Crystal record: V3AsP2 (Cmcm)

This crystal was built from VP (P63/mmc) by replacing 33.3% of the P by As in an ordered pattern.

How was it computed?
Structure relaxed by PBEsol in the program GPAW. Also run on that structure: LAK (VASP). Relaxed separately: the machine-learned potential PET-OMat-S.

Computing times, on virtual CPUs of a shared server
Method | k-points | One run
PBEsol (GPAW) | 7×7×5 | 4 min on 6 CPUs
LAK (VASP) | 7×7×5 | not given
PET-OMat-S | n/a | under 1 s on 1 CPU
One run is the wall time to compute the 12-atom cell from scratch, at fixed geometry with those k-points, plus any analysis of its bands, orbitals and charges, which differs between methods.

The density of states is a broadened average over interpolated bands, and can be 20% or more from the value at the Fermi level itself. The formation energy's elemental references include orthorhombic P.

Where are the atoms?
The crystal is orthorhombic (Cmcm). Its primitive cell in POSCAR format:
V3AsP2
1.0
4.7338 -2.7244 0
-4.7338 -2.7244 0
0 0 -6.3224
As P V
2 4 6
Direct
0.6598 0.6598 0.75
0.3402 0.3402 0.25
0.0054 0.3333 0.75
0.3333 0.0054 0.75
0.9946 0.6667 0.25
0.6667 0.9946 0.25
0 0 0
0.3233 0.6767 0
0.6767 0.3233 0
0 0 0.5
0.3233 0.6767 0.5
0.6767 0.3233 0.5

What is known of its stability?
At 0 K, PET-OMat-S finds no imaginary vibration at the zone centre. Its PBEsol energy of mixing from VP and VAs in the P63/mmc structure is +8 meV/atom.

What does the calculation predict?
Formation energy (eV/atom): PBEsol gives −0.770, PET-OMat-S gives −0.698
Volume per atom (Å³): PBEsol gives 13.59, PET-OMat-S gives 14.02
Bulk modulus (GPa): PET-OMat-S gives 152
Density of states within 0.4 eV of E_F (states/eV per atom): PBEsol gives 0.67, LAK gives 0.61

It has no band gap in PBEsol, and the states at the Fermi level are mainly V d.